Magnetic moments of Ta3RuCo2Si3 (Pmma)

The starting structure is that of TaRuB (Pmma), with the Ru on one of its sites replaced by Co, and B replaced by Si.

Method
VASP relaxed the atoms and the lattice in PBE, with PBE PAW potentials (Si, Co, Ru_pv, Ta_pv), a 520 eV cutoff, Gaussian smearing of 0.1 eV and 3×7×4 k-points along the computed cell's own vectors. The spins are collinear and spin–orbit coupling is left out, so no moment has an orbital part. An atom's moment is the part within a sphere round it, so the atoms' moments needn't add up to the cell's. In a test, such moments on V to Ni lay typically 0.2 to 0.4 μB from measured ordered moments. In a test, a search of spin orders like the one below ended with antiparallel spins for three in four known antiferromagnets, and with parallel ones for seven in eight ferromagnets.

Computing times, on virtual CPUs of a shared Intel Xeon server
Method | k-points | Work | Runs | Total CPU time
PBE (VASP) | 3×7×4 | 1 cell of 18 atoms, relaxed | 4 | 2.3 h
A total includes any relaxation, mostly from another method's geometry, and further runs for band edges, spin states, other properties or references, whose cells and meshes can differ.

The PBE formation energy is against the pure elements, each relaxed by the same method, and has no fitted corrections. In a test on known compounds, such values lay typically 0.05 eV per atom from measured enthalpies, and over 0.18 in one case of ten. It doesn't show whether the crystal is stable against other compounds.

Structure
The crystal is orthorhombic (Pmma). Its 18-atom cell in JSON:
{"lattice_angstrom": [[11.2002, 0.0, 0.0], [0.0, 3.6437, 0.0], [0.0, 0.0, 6.228]], "species": ["Si", "Si", "Si", "Si", "Si", "Si", "Co", "Co", "Co", "Co", "Ru", "Ru", "Ta", "Ta", "Ta", "Ta", "Ta", "Ta"], "fractional": [[0.0968, 0.5, 0.0632], [0.9032, 0.5, 0.9368], [0.4032, 0.5, 0.0632], [0.5968, 0.5, 0.9368], [0.25, 0.0, 0.5409], [0.75, 0.0, 0.4591], [0.1147, 0.5, 0.4354], [0.8853, 0.5, 0.5646], [0.3853, 0.5, 0.4354], [0.6147, 0.5, 0.5646], [0.25, 0.5, 0.7907], [0.75, 0.5, 0.2093], [0.9602, 0.0, 0.2557], [0.0398, 0.0, 0.7443], [0.5398, 0.0, 0.2557], [0.4602, 0.0, 0.7443], [0.25, 0.0, 0.1394], [0.75, 0.0, 0.8606]]}

Spin moments in μB, in the same order of atoms:
PBE: 0.00 0.00 0.00 0.00 0.01 0.01 0.51 0.51 0.51 0.51 0.04 0.04 −0.01 −0.01 −0.01 −0.01 0.11 0.11

Results
Property | Method and value
Net spin moment of the 18-atom cell | PBE gives 2.35 μB
Formation energy | PBE gives −0.458 eV/atom
Volume | PBE gives 14.12 Å³ per atom

In PBE the state given has parallel spins, and no gap or one of under 0.1 eV. Its spins started with sizes of 2.5 μB on Co. The crystal was first relaxed from a start with parallel spins, and two other patterns of signs were then tried at that geometry. The first state is the one given. The nearest other had no atom with a moment of 0.1 μB or more, with a net moment of 0.00 μB for this cell, and lay 22 meV per atom of Co above it. An order that wasn't tried may lie lower. The relaxation kept the symmetry of the atoms and their starting spins. Any distortions of under 0.02 Å were then averaged out.